Relaxed structures from a DFT study of As on B's site in BN (F-43m)

They can include metastable forms and reference structures, such as a clean host or a free molecule. Learned potentials proposed many of the starting structures, and made any amorphous part.

A periodic cell (AsB63N64), relaxed in DD-RSH-CAM:
128
Lattice="-7.2194 0 7.2194 0 7.2194 7.2194 -7.2194 7.2194 0" pbc="T T T"
B -5.409 5.415 0.019
As -0.201 0.209 0.212
B -5.403 3.6 1.807
N -2.697 2.702 2.701
N -4.503 4.508 2.705
N -6.312 6.318 2.7
N -8.109 8.114 2.73
B -5.403 1.806 3.603
B -7.218 3.612 3.614
B -3.6 3.606 3.607
B -9.027 5.413 3.626
B -5.407 5.412 3.611
B -10.832 7.219 3.62
B -7.213 7.219 3.619
B -9.014 9.02 3.616
B -5.406 9.033 3.626
N -4.503 2.707 4.507
N -6.31 4.513 4.511
N -2.701 4.508 4.508
N -8.116 6.315 4.515
N -4.508 6.315 4.511
N -9.92 8.121 4.512
N -6.309 8.122 4.515
N -8.116 9.926 4.512
B -5.407 0.018 5.416
B -9.027 3.625 5.414
B -5.406 3.612 5.412
B -10.831 5.423 5.424
B -7.213 5.416 5.416
B -3.607 5.411 5.412
B -0.012 5.414 5.417
B -9.017 7.22 5.416
B -5.409 7.219 5.416
B -10.814 9.025 5.409
B -7.214 9.023 5.416
B -3.619 9.033 5.414
B -9.019 10.82 5.409
B -5.416 10.837 5.424
N -6.31 2.705 6.315
N -8.116 4.517 6.314
N -4.508 4.513 6.313
N -9.919 6.319 6.319
N -6.312 6.318 6.317
N -2.7 6.315 6.314
N -11.708 8.13 6.313
N -8.116 8.122 6.317
N -4.511 8.122 6.314
N -9.919 9.925 6.314
N -6.313 9.926 6.319
N -8.124 11.714 6.313
B -10.832 3.618 7.221
B -7.212 3.619 7.22
B -9.017 5.415 7.222
B -5.409 5.415 7.22
B -10.814 7.221 7.222
B -7.214 7.219 7.221
B -3.613 7.217 7.22
B -9.018 9.024 7.22
B -5.409 9.023 7.221
B -12.539 9.07 7.23
B -10.826 10.832 7.225
B -7.215 10.82 7.222
B -9.064 12.545 7.229
N -8.107 2.73 8.113
N -9.92 4.512 8.121
N -6.308 4.516 8.121
N -11.709 6.314 8.129
N -8.116 6.318 8.122
N -4.511 6.314 8.121
N -9.919 8.125 8.125
N -6.312 8.122 8.121
N -2.724 8.113 8.114
N -8.119 9.925 8.125
N -4.507 9.926 8.121
N -11.692 9.964 8.126
N -9.957 11.699 8.126
N -6.308 11.715 8.129
N -13.262 8.247 8.24
N -8.241 13.27 8.238
B -9.014 3.614 9.022
B -10.814 5.408 9.027
B -7.214 5.415 9.025
B -9.018 7.219 9.026
B -5.409 7.219 9.025
B -14.421 9.043 9.044
B -10.812 9.034 9.035
B -7.213 9.024 9.026
B -3.609 9.019 9.022
B -12.624 10.844 9.035
B -9.028 10.819 9.035
B -10.839 12.63 9.035
B -9.039 14.427 9.045
B -12.542 7.23 9.068
B -7.224 12.55 9.067
N -8.116 4.512 9.926
N -9.92 6.314 9.925
N -6.313 6.319 9.926
N -8.119 8.125 9.925
N -4.507 8.121 9.926
N -9.925 9.931 9.931
N -6.31 9.925 9.925
N -11.734 11.739 9.939
N -11.693 8.126 9.963
N -13.526 9.952 9.951
N -8.121 11.701 9.962
N -9.947 13.532 9.951
B -9.02 5.408 10.822
B -5.417 5.422 10.84
B -10.826 7.223 10.833
B -7.215 7.221 10.822
B -9.028 9.034 10.82
B -14.432 10.838 10.839
B -10.831 10.838 10.839
N -8.124 6.314 11.715
N -9.956 8.126 11.701
N -6.308 8.13 11.715
N -11.734 9.938 11.739
N -8.121 9.962 11.701
N -13.54 11.742 11.742
N -9.932 11.74 11.739
N -11.736 13.545 11.742
B -9.062 7.228 12.551
B -7.222 9.068 12.552
N -8.237 8.242 13.276
N -9.945 9.951 13.532
N -11.735 11.742 13.545
N -13.524 13.53 13.532
B -9.038 9.044 14.43

A periodic cell (AsB63N64, charge +1, atomic moments summing to 0.7 μB), relaxed in r2SCAN:
128
Lattice="-7.2194 0 7.2194 0 7.2194 7.2194 -7.2194 7.2194 0" pbc="T T T"
B -3.612 3.614 0.001
B -3.616 1.817 1.812
B -0.023 1.83 1.826
B -5.409 3.61 1.812
B -3.6 5.415 1.813
B -5.396 7.202 1.826
B -7.218 5.367 1.881
B -9.078 7.227 1.882
N -2.708 2.716 2.71
N -4.509 4.517 2.71
N -6.316 6.314 2.719
N -8.131 8.129 2.719
B -3.612 0.006 3.609
B -5.409 1.817 3.605
B -1.811 1.818 3.621
B -7.22 3.614 3.609
B -3.607 3.618 3.614
B -0.005 3.606 3.601
B -9.032 5.413 3.621
B -5.408 5.415 3.621
B -7.223 7.223 3.622
B -3.62 7.22 3.6
B -5.423 9.022 3.607
N -4.509 2.716 4.511
N -6.316 4.518 4.512
N -2.704 4.522 4.515
N -8.126 6.319 4.512
N -4.512 6.322 4.513
N -9.927 8.129 4.512
N -6.32 8.124 4.512
N -8.123 9.933 4.513
B -3.601 1.818 5.411
B -7.219 1.885 5.362
B -9.032 3.627 5.407
B -5.408 3.625 5.411
B -1.805 3.612 5.416
B -10.818 5.413 5.407
B -7.22 5.421 5.416
B -3.614 5.42 5.416
B -12.559 7.227 5.361
B -9.024 7.226 5.416
B -5.418 7.223 5.417
B -7.222 9.027 5.417
B -3.628 9.032 5.408
B -5.413 10.817 5.408
N -6.317 2.724 6.308
N -8.126 4.518 6.312
N -4.512 4.52 6.315
N -9.927 6.319 6.312
N -6.319 6.322 6.316
N -2.711 6.33 6.323
N -11.721 8.128 6.308
N -8.123 8.126 6.315
N -4.515 8.128 6.316
N -9.925 9.933 6.315
N -6.317 9.93 6.316
N -8.115 11.734 6.324
As -0.122 7.103 7.097
B -5.395 1.83 7.199
B -9.078 1.884 7.222
B -7.223 3.626 7.218
B -3.62 3.606 7.216
B -12.561 5.367 7.222
B -9.024 5.421 7.221
B -5.418 5.422 7.218
B -10.819 7.222 7.218
B -7.22 7.225 7.22
B -3.62 7.226 7.222
B -9.023 9.027 7.218
B -5.417 9.028 7.222
B -7.218 10.825 7.222
B -9.07 12.595 7.233
N -8.131 2.724 8.122
N -9.927 4.518 8.122
N -6.321 4.518 8.118
N -11.721 6.314 8.122
N -8.123 6.322 8.119
N -4.515 6.322 8.121
N -9.927 8.124 8.118
N -6.318 8.127 8.12
N -2.707 8.129 8.123
N -11.739 9.926 8.113
N -8.123 9.93 8.121
N -4.513 9.932 8.123
N -9.954 11.711 8.123
N -6.316 11.737 8.122
N -13.504 8.16 8.156
N -8.245 13.42 8.33
B -9.03 3.625 9.032
B -5.423 3.612 9.017
B -7.222 5.422 9.023
B -3.627 5.413 9.027
B -9.023 7.223 9.023
B -5.417 7.227 9.023
B -10.833 9.022 9.017
B -7.218 9.028 9.023
B -9.032 10.818 9.027
N -8.123 4.519 9.926
N -9.925 6.322 9.926
N -6.317 6.323 9.923
N -11.738 8.119 9.92
N -8.123 8.128 9.923
N -4.513 8.13 9.925
N -13.545 9.927 9.92
N -9.937 9.925 9.918
N -6.315 9.932 9.925
N -11.739 11.727 9.918
N -8.126 11.708 9.95
N -9.956 13.539 9.95
B -9.025 5.42 10.826
B -5.413 5.413 10.812
B -7.218 7.227 10.819
B -9.032 9.032 10.812
B -10.836 10.829 10.823
N -8.115 6.33 11.727
N -9.954 8.131 11.703
N -6.315 8.129 11.73
N -11.739 9.925 11.72
N -8.127 9.956 11.701
N -13.533 11.711 11.703
N -9.931 11.733 11.727
N -11.708 13.538 11.701
B -9.07 7.238 12.589
B -14.427 12.595 12.59
N -8.246 8.334 13.411
N -13.33 13.418 13.41
N -9.956 9.956 13.531
N -11.708 11.708 13.531
